Orthorhombic SrYPt4C4 from first principles

SrYPt4C4 was derived from SrYIr4C4 (F222; itself made from YIr2B2 by substitution) by replacing Ir by Pt.

How was it computed?
We optimised the atoms and lattice with plane-wave PBEsol in GPAW, keeping the symmetry. For comparison we relaxed it with the machine-learned potential MACE-MPA-0.

Computing times, on virtual CPUs of a shared server
Method | k-points | One run
PBEsol (GPAW) | 7×7×7 | 5.9 min on 8 CPUs
rSCAN (VASP) | 7×7×7 | not given
MACE-MPA-0 | n/a | under 1 s on 1 CPU
One run is the wall time to compute the 10-atom cell from scratch, at fixed geometry with those k-points, plus any analysis of its bands, orbitals and charges, which differs between methods.

The cell's proportions changed by 51% as it relaxed. A machine-learned potential finds that this structure, once disturbed, distorts and gains at least 75 meV per atom. The density of states is a broadened average over interpolated bands, and can be 20% or more from the value at the Fermi level itself. The formation energy's elemental references include diamond-cubic C.

Where are the atoms?
The crystal is orthorhombic (F222). Its primitive cell in fractional coordinates:
a, b, c = 7.461, 5.487, 6.203 Å; α, β, γ = 79.05°, 46.23°, 54.72°
C 0.6266 0.8734 0.6266
C 0.3757 0.6243 0.3757
C 0.8734 0.6266 0.8734
C 0.6243 0.3757 0.6243
Sr 0 0 0
Y 0.25 0.25 0.25
Pt 0.9224 0.9224 0.5776
Pt 0.6706 0.6706 0.3294
Pt 0.3294 0.3294 0.6706
Pt 0.5776 0.5776 0.9224

What does the calculation predict?
Method | Formation energy (eV/atom) | Volume per atom (Å³) | Density of states at E_F (states/eV per atom)
PBEsol | 0.260 | 13.99 | 0.45
MACE-MPA-0 | 0.283 | 14.94 | n/a

It has no band gap in PBEsol, and the states at the Fermi level are mainly Pt d and C p.

What is known of its stability?
At 0 K, MACE-MPA-0 finds it unstable, with imaginary vibration at the zone centre (down to 192i cm⁻¹). In PBEsol it is unstable against its elements.